Monoclinic ZrVMoSi6 from first principles

This crystal was built from ZrTiMoSi6 (P2; itself made from Ti2MoSi6 by substitution) by replacing Ti by V.

The geometry is from PBEsol (VASP, 500 eV cutoff) under symmetry constraints. Values from the machine-learned potential MACE-MPA-0 follow a separate relaxation.

Computing times, on virtual CPUs of a shared server
Method | k-points | One run
PBEsol (VASP) | 8×5×8 | not given
TPSS (Quantum ESPRESSO) | 8×5×8 | 5.3 min on 8 CPUs
MACE-MPA-0 | n/a | under 1 s on 1 CPU
One run is the wall time to compute the 9-atom cell from scratch, at fixed geometry with those k-points, plus any analysis of its bands, orbitals and charges, which differs between methods.

The density of states is a broadened average over interpolated bands, and can be 20% or more from the value at the Fermi level itself.

{"space_group": "P2 (No. 3)", "abc_angstrom": [4.7, 6.497, 4.721], "angles": [90, 119.2, 90], "sites": [["Si", "2e", 0.3272, 0.9908, 0.1534], ["Si", "2e", 0.1526, 0.6729, 0.3185], ["Si", "2e", 0.839, 0.3363, 0.1544], ["V", "1c", 0.5, 0.6649, 0], ["Zr", "1d", 0.5, 0.3333, 0.5], ["Mo", "1b", 0, 0.0019, 0.5]]}

Formation energy (eV/atom): PBEsol gives −0.562, MACE-MPA-0 gives −0.432
Volume per atom (Å³): PBEsol gives 13.98, MACE-MPA-0 gives 14.22
Bulk modulus (GPa): MACE-MPA-0 gives 181
Density of states at E_F (states/eV per atom): PBEsol gives 0.37

It has no band gap in PBEsol, and the states at the Fermi level are mainly V d and Mo d.

At 0 K, MACE-MPA-0 finds no imaginary vibration in a supercell of 72 atoms.